Relaxed structures: In4Se3S

In a sheet of In4Se3S, every In atom was replaced by Al or Ga. Each began in the structure of In4Se3S, and the atoms and the in-plane lattice relaxed within its symmetry.

A sheet of Al4Se3S, relaxed in r2SCAN (VASP):
8
Lattice="6.4175 0 0 0 3.7093 0 0 0 17.9858" pbc="T T F"
Se 1.076 1.855 6.536
Se 4.282 0 6.551
Al 2.137 0 7.704
Al 5.358 1.855 7.705
Al 2.109 0 10.286
Al 5.385 1.855 10.286
S 1.075 1.855 11.271
Se 4.282 0 11.44

A sheet of Al4Se3S, relaxed in PBEsol (VASP):
8
Lattice="6.3613 0 0 0 3.6787 0 0 0 17.9858" pbc="T T F"
Se 4.243 0 6.517
Se 1.066 1.839 6.499
Al 2.116 0 7.705
Al 5.312 1.839 7.705
Al 2.091 0 10.287
Al 5.339 1.839 10.285
S 1.067 1.839 11.307
Se 4.245 0 11.473

A sheet of Ga4Se3S, relaxed in r2SCAN (VASP):
8
Lattice="6.4465 0 0 0 3.7222 0 0 0 17.836" pbc="T T F"
Se 4.3 0 6.527
Se 1.078 1.861 6.516
Ga 2.149 0 7.697
Ga 5.378 1.861 7.701
Ga 2.128 0 10.138
Ga 5.405 1.861 10.14
S 1.078 1.861 11.151
Se 4.303 0 11.314

A sheet of Ga4Se3S, relaxed in PBEsol (VASP):
8
Lattice="6.3994 0 0 0 3.6975 0 0 0 17.836" pbc="T T F"
Se 4.269 0 6.513
Se 1.071 1.849 6.5
Ga 2.131 0 7.702
Ga 5.341 1.849 7.705
Ga 2.11 0 10.135
Ga 5.366 1.849 10.135
S 1.071 1.849 11.167
Se 4.272 0 11.327
